Orthorhombic ZnPbPSb from first principles

ZnPbPSb was modelled from ZnSnPSb (Pmm2; itself made from ZnSnP2 by substitution) by replacing Sn by Pb.

Method
GPAW relaxed the cell in PBE, with GPAW's PBE PAW data sets, plane waves to 550 eV, Gaussian smearing of 0.1 eV. A copy was also relaxed with the machine-learned potential PET-OMat-S and PBEsol (VASP).

Computing times, on virtual CPUs of a shared server
Method | k-points | One run
PBE (GPAW) | 9×9×6 | 25 min on 2 CPUs
PBEsol (VASP) | 9×9×6 | not given
r2SCAN+D3(BJ) (VASP) | 9×9×6 | not given
PET-OMat-S | n/a | under 1 s on 1 CPU
One run is the wall time to compute the 4-atom cell from scratch, at fixed geometry with those k-points, plus any analysis of its bands, orbitals and charges, which differs between methods.

The density of states is a broadened average over interpolated bands, and can be 20% or more from the value at the Fermi level itself. The formation energy's elemental references include orthorhombic P. The Fermi velocity is from interpolated bands, which at times puts it 10 to 20% too low.

Structure
The crystal is orthorhombic (Pmm2). Its primitive cell in fractional coordinates:
a, b, c = 4.372, 4.331, 6.141 Å; α, β, γ = 90°, 90°, 90°
P 0 0.5 0.2126
Zn 0 0 0.0296
Pb 0.5 0.5 0.4727
Sb 0.5 0 0.7852

Stability
At 0 K, local-orbital PBE in the program CP2K finds it unstable, with imaginary vibration at the zone centre (down to 79i cm⁻¹). In PBE it is unstable against its elements.

Properties
Property | PBE | PET-OMat-S | PBEsol
Formation energy (eV/atom) | 0.046 | 0.058 | 0.106
Volume per atom (Å³) | 29.07 | 29.22 | 27.77
Bulk modulus (GPa) | n/a | 45 | n/a
Density of states at E_F (states/eV per atom) | 0.16 | n/a | 0.16
Highest phonon at Γ (cm⁻¹) | n/a | 275 | n/a
Mean Fermi velocity (10⁵ m/s) | 4.3 | n/a | 4.6

It has no band gap in PBE, and the states at the Fermi level are mainly Sb p and P p.